Relaxed structures: HfZrSi2O8

A uniaxial stress strained HfZrSi2O8 along [100]. Positive strain is tensile. Indices refer to the conventional cell of the ordered crystal (C222). On the tetragonal axes of the simpler crystal in which Zr and Hf aren't told apart, [100] is of the type <110>. The atoms and the rest of the lattice relaxed, so that the only stress is the imposed one.

HfZrSi2O8 (C222), -1% uniaxial strain along [100], relaxed in PBE:
{"group": "C222", "cell": {"a": 5.254, "b": 9.933, "c": 5.327}, "sites": [["Hf", "2d", 0, 0, 0.5], ["O", "4g", 0, 0.2793, 0], ["O", "4h", 0, 0.2199, 0.5], ["O", "8l", 0.2498, 0.0734, 0.7491], ["Si", "4k", 0.25, 0.25, 0.7498], ["Zr", "2b", 0, 0.5, 0]]}

HfZrSi2O8 (C222), -0.5% uniaxial strain along [100], relaxed in PBE:
{"group": "C222", "cell": {"a": 5.28, "b": 9.918, "c": 5.317}, "sites": [["Hf", "2d", 0, 0, 0.5], ["O", "4g", 0, 0.2792, 0], ["O", "4h", 0, 0.22, 0.5], ["O", "8l", 0.2497, 0.0732, 0.7492], ["Si", "4k", 0.25, 0.25, 0.7498], ["Zr", "2b", 0, 0.5, 0]]}

HfZrSi2O8 (C222), +0.5% uniaxial strain along [100], relaxed in PBE:
{"group": "C222", "cell": {"a": 5.333, "b": 9.889, "c": 5.297}, "sites": [["Hf", "2d", 0, 0, 0.5], ["O", "4g", 0, 0.279, 0], ["O", "4h", 0, 0.2202, 0.5], ["O", "8l", 0.2497, 0.0729, 0.7492], ["Si", "4k", 0.25, 0.25, 0.7498], ["Zr", "2b", 0, 0.5, 0]]}

HfZrSi2O8 (C222), +1% uniaxial strain along [100], relaxed in PBE:
{"group": "C222", "cell": {"a": 5.36, "b": 9.875, "c": 5.287}, "sites": [["Hf", "2d", 0, 0, 0.5], ["O", "4g", 0, 0.2789, 0], ["O", "4h", 0, 0.2203, 0.5], ["O", "8l", 0.2496, 0.0727, 0.7492], ["Si", "4k", 0.25, 0.25, 0.7498], ["Zr", "2b", 0, 0.5, 0]]}

HfZrSi2O8 (C222), +1% uniaxial strain along [100], other dimensions held, relaxed in PBE:
{"group": "C222", "cell": {"a": 5.36, "b": 9.904, "c": 5.307}, "sites": [["Hf", "2d", 0, 0, 0.5], ["O", "4g", 0, 0.2794, 0], ["O", "4h", 0, 0.2199, 0.5], ["O", "8l", 0.2496, 0.0729, 0.7492], ["Si", "4k", 0.25, 0.25, 0.7498], ["Zr", "2b", 0, 0.5, 0]]}
